Relaxed structures: Ta2NbC3

Films of Ta2NbC3 were cut with (001) or (010) faces. Each has the bulk's composition, and bare surfaces. Indices refer to the conventional cell of the ordered crystal (Immm). On the cubic axes of the simpler crystal in which Nb and Ta aren't told apart, (001) is of the type {110} and (010) is of the type {100}. The in-plane lattice was held at the bulk's, and all atoms relaxed.

The (001) surface of Ta2NbC3 (Immm), 9.5 Å film, relaxed in PBE (Quantum ESPRESSO):
12
Lattice="3.1639 0 0 0 4.4788 0 0 0 20.9651" pbc="T T F"
C 1.582 0 6.505
Ta 1.582 2.239 6.708
Nb 0 0 8.009
C 0 2.239 8.088
C 1.582 0 9.71
Ta 1.582 2.239 9.667
Ta 0 0 11.298
C 0 2.239 11.255
C 1.582 0 12.878
Nb 1.582 2.239 12.956
Ta 0 0 14.258
C 0 2.239 14.461
